Relaxed structures: InAl3N2As2

Biaxial strain was applied to InAl3N2As2 in the (11-20) plane. Positive strain is tensile. Indices refer to the conventional cell of the ordered crystal (P3m1). The atoms and the rest of the lattice relaxed, so that the only stress is the imposed one.

InAl3N2As2 (P3m1), relaxed in vdW-DF2 (VASP):
{"group": "P3m1", "cell": {"a": 3.767, "c": 12.438}, "sites": [["Al", "1b", "1/3", "2/3", 0.5031], ["Al", "1c", "2/3", "1/3", 0.2203], ["Al", "1c", "2/3", "1/3", 0.7884], ["As", "1b", "1/3", "2/3", 0.7037], ["As", "1c", "2/3", "1/3", 0.4219], ["In", "1b", "1/3", "2/3", 0], ["N", "1b", "1/3", "2/3", 0.1811], ["N", "1c", "2/3", "1/3", 0.9414]]}

InAl3N2As2 (P3m1), -1% biaxial strain in the (11-20) plane, relaxed in PBEsol (our DFT code):
{"group": "Cm", "cell": {"a": 6.249, "b": 3.681, "c": 12.012, "beta": 90.0}, "sites": [["Al", "2a", 0.163, 0.5, 0.2153], ["Al", "2a", 0.1679, 0.5, 0.7917], ["Al", "2a", 0.3341, 0, 0.5033], ["As", "2a", 0.1711, 0.5, 0.4179], ["As", "2a", 0.3311, 0, 0.7042], ["In", "2a", 0.3321, 0, 0.9997], ["N", "2a", 0.1682, 0.5, 0.9477], ["N", "2a", 0.3324, 0, 0.1802]]}

InAl3N2As2 (P3m1), -1% biaxial strain in the (11-20) plane, relaxed in vdW-DF2 (VASP):
{"group": "Cm", "cell": {"a": 6.459, "b": 3.802, "c": 12.314, "beta": 90.0}, "sites": [["Al", "2a", 0.1611, 0.5, 0.2201], ["Al", "2a", 0.1685, 0.5, 0.788], ["Al", "2a", 0.3325, 0, 0.5027], ["As", "2a", 0.1688, 0.5, 0.422], ["As", "2a", 0.3318, 0, 0.7039], ["In", "2a", 0.3334, 0, 0.9997], ["N", "2a", 0.1689, 0.5, 0.9421], ["N", "2a", 0.3349, 0, 0.1815]]}

InAl3N2As2 (P3m1), -1% biaxial strain in the (11-20) plane, relaxed in r2SCAN (our DFT code):
{"group": "Cm", "cell": {"a": 6.28, "b": 3.696, "c": 11.952, "beta": 90.0}, "sites": [["Al", "2a", 0.1624, 0.5, 0.2171], ["Al", "2a", 0.1681, 0.5, 0.79], ["Al", "2a", 0.3337, 0, 0.5028], ["As", "2a", 0.1702, 0.5, 0.4198], ["As", "2a", 0.3316, 0, 0.7047], ["In", "2a", 0.3325, 0, 0.9989], ["N", "2a", 0.1685, 0.5, 0.9465], ["N", "2a", 0.3331, 0, 0.1802]]}

InAl3N2As2 (P3m1), -0.5% biaxial strain in the (11-20) plane, relaxed in PBEsol (our DFT code):
{"group": "Cm", "cell": {"a": 6.281, "b": 3.662, "c": 12.072, "beta": 90.0}, "sites": [["Al", "2a", 0.1648, 0.5, 0.2155], ["Al", "2a", 0.1673, 0.5, 0.7918], ["Al", "2a", 0.3336, 0, 0.5036], ["As", "2a", 0.1686, 0.5, 0.4179], ["As", "2a", 0.3323, 0, 0.704], ["In", "2a", 0.3328, 0, 0.9999], ["N", "2a", 0.1675, 0.5, 0.9473], ["N", "2a", 0.333, 0, 0.18]]}

InAl3N2As2 (P3m1), -0.5% biaxial strain in the (11-20) plane, relaxed in vdW-DF2 (VASP):
{"group": "Cm", "cell": {"a": 6.492, "b": 3.785, "c": 12.376, "beta": 90.0}, "sites": [["Al", "2a", 0.1635, 0.5, 0.2202], ["Al", "2a", 0.1677, 0.5, 0.7882], ["Al", "2a", 0.3328, 0, 0.5029], ["As", "2a", 0.1676, 0.5, 0.422], ["As", "2a", 0.3326, 0, 0.7038], ["In", "2a", 0.3335, 0, 0.9999], ["N", "2a", 0.1679, 0.5, 0.9418], ["N", "2a", 0.3344, 0, 0.1813]]}

InAl3N2As2 (P3m1), -0.5% biaxial strain in the (11-20) plane, relaxed in r2SCAN (our DFT code):
{"group": "Cm", "cell": {"a": 6.312, "b": 3.68, "c": 12.012, "beta": 90.0}, "sites": [["Al", "2a", 0.1644, 0.5, 0.2174], ["Al", "2a", 0.1675, 0.5, 0.7901], ["Al", "2a", 0.3333, 0, 0.503], ["As", "2a", 0.1683, 0.5, 0.4197], ["As", "2a", 0.3325, 0, 0.7046], ["In", "2a", 0.333, 0, 0.9991], ["N", "2a", 0.1676, 0.5, 0.9461], ["N", "2a", 0.3334, 0, 0.18]]}

InAl3N2As2 (P3m1), +0.5% biaxial strain in the (11-20) plane, relaxed in PBEsol (our DFT code):
{"group": "Cm", "cell": {"a": 6.344, "b": 3.627, "c": 12.194, "beta": 90.0}, "sites": [["Al", "2a", 0.1668, 0.5, 0.4959], ["Al", "2a", 0.3314, 0, 0.784], ["Al", "2a", 0.334, 0, 0.2079], ["As", "2a", 0.1658, 0.5, 0.2962], ["As", "2a", 0.3351, 0, 0.5822], ["In", "2a", 0.1663, 0.5, 0.9997], ["N", "2a", 0.1666, 0.5, 0.8205], ["N", "2a", 0.3342, 0, 0.0535]]}

InAl3N2As2 (P3m1), +0.5% biaxial strain in the (11-20) plane, relaxed in vdW-DF2 (VASP):
{"group": "Cm", "cell": {"a": 6.557, "b": 3.749, "c": 12.5, "beta": 90.0}, "sites": [["Al", "2a", 0.1659, 0.5, 0.4967], ["Al", "2a", 0.3296, 0, 0.7795], ["Al", "2a", 0.3344, 0, 0.2114], ["As", "2a", 0.1661, 0.5, 0.2963], ["As", "2a", 0.3339, 0, 0.5781], ["In", "2a", 0.1671, 0.5, 0.9999], ["N", "2a", 0.1683, 0.5, 0.8191], ["N", "2a", 0.3347, 0, 0.059]]}

InAl3N2As2 (P3m1), +0.5% biaxial strain in the (11-20) plane, relaxed in r2SCAN (our DFT code):
{"group": "Cm", "cell": {"a": 6.376, "b": 3.646, "c": 12.133, "beta": 90.0}, "sites": [["Al", "2a", 0.1665, 0.5, 0.4965], ["Al", "2a", 0.3308, 0, 0.782], ["Al", "2a", 0.3342, 0, 0.2098], ["As", "2a", 0.1659, 0.5, 0.2956], ["As", "2a", 0.3347, 0, 0.5803], ["In", "2a", 0.1665, 0.5, 0.0006], ["N", "2a", 0.167, 0.5, 0.8204], ["N", "2a", 0.3344, 0, 0.0547]]}

InAl3N2As2 (P3m1), +1% biaxial strain in the (11-20) plane, relaxed in PBEsol (our DFT code):
{"group": "Cm", "cell": {"a": 6.375, "b": 3.61, "c": 12.254, "beta": 90.0}, "sites": [["Al", "2a", 0.1665, 0.5, 0.4957], ["Al", "2a", 0.3291, 0, 0.7839], ["Al", "2a", 0.3349, 0, 0.2077], ["As", "2a", 0.1649, 0.5, 0.2963], ["As", "2a", 0.3365, 0, 0.5822], ["In", "2a", 0.166, 0.5, 0.9995], ["N", "2a", 0.1668, 0.5, 0.8208], ["N", "2a", 0.3352, 0, 0.0539]]}

InAl3N2As2 (P3m1), +1% biaxial strain in the (11-20) plane, relaxed in vdW-DF2 (VASP):
{"group": "Cm", "cell": {"a": 6.589, "b": 3.731, "c": 12.562, "beta": 90.0}, "sites": [["Al", "2a", 0.1647, 0.5, 0.4965], ["Al", "2a", 0.3247, 0, 0.7793], ["Al", "2a", 0.3356, 0, 0.2113], ["As", "2a", 0.1655, 0.5, 0.2964], ["As", "2a", 0.3341, 0, 0.578], ["In", "2a", 0.1679, 0.5, 0.9998], ["N", "2a", 0.171, 0.5, 0.8194], ["N", "2a", 0.3364, 0, 0.0594]]}

InAl3N2As2 (P3m1), +1% biaxial strain in the (11-20) plane, relaxed in r2SCAN (our DFT code):
{"group": "Cm", "cell": {"a": 6.407, "b": 3.629, "c": 12.193, "beta": 90.0}, "sites": [["Al", "2a", 0.166, 0.5, 0.4963], ["Al", "2a", 0.3278, 0, 0.7817], ["Al", "2a", 0.3352, 0, 0.2097], ["As", "2a", 0.1653, 0.5, 0.2957], ["As", "2a", 0.3357, 0, 0.5803], ["In", "2a", 0.1665, 0.5, 0.0004], ["N", "2a", 0.1678, 0.5, 0.8206], ["N", "2a", 0.3356, 0, 0.0551]]}

InAl3N2As2 (P3m1), +1% biaxial strain in the (11-20) plane, other dimensions held, relaxed in PBEsol (our DFT code):
{"group": "Cm", "cell": {"a": 6.375, "b": 3.644, "c": 12.254, "beta": 90.0}, "sites": [["Al", "2a", 0.1666, 0.5, 0.496], ["Al", "2a", 0.3311, 0, 0.7839], ["Al", "2a", 0.3341, 0, 0.2079], ["As", "2a", 0.1658, 0.5, 0.296], ["As", "2a", 0.3349, 0, 0.5818], ["In", "2a", 0.1664, 0.5, 0.9998], ["N", "2a", 0.1668, 0.5, 0.8209], ["N", "2a", 0.3343, 0, 0.0538]]}

InAl3N2As2 (P3m1), +1% biaxial strain in the (11-20) plane, other dimensions held, relaxed in vdW-DF2 (VASP):
{"group": "Cm", "cell": {"a": 6.589, "b": 3.767, "c": 12.562, "beta": 90.0}, "sites": [["Al", "2a", 0.1657, 0.5, 0.4967], ["Al", "2a", 0.3288, 0, 0.7794], ["Al", "2a", 0.3345, 0, 0.2113], ["As", "2a", 0.1661, 0.5, 0.2961], ["As", "2a", 0.3337, 0, 0.5777], ["In", "2a", 0.1674, 0.5, 0], ["N", "2a", 0.1689, 0.5, 0.8195], ["N", "2a", 0.3349, 0, 0.0593]]}

InAl3N2As2 (P3m1), +1% biaxial strain in the (11-20) plane, other dimensions held, relaxed in r2SCAN (our DFT code):
{"group": "Cm", "cell": {"a": 6.407, "b": 3.663, "c": 12.193, "beta": 90.0}, "sites": [["Al", "2a", 0.1662, 0.5, 0.4966], ["Al", "2a", 0.3303, 0, 0.7819], ["Al", "2a", 0.3344, 0, 0.2098], ["As", "2a", 0.166, 0.5, 0.2954], ["As", "2a", 0.3345, 0, 0.5799], ["In", "2a", 0.1667, 0.5, 0.0007], ["N", "2a", 0.1674, 0.5, 0.8208], ["N", "2a", 0.3345, 0, 0.055]]}
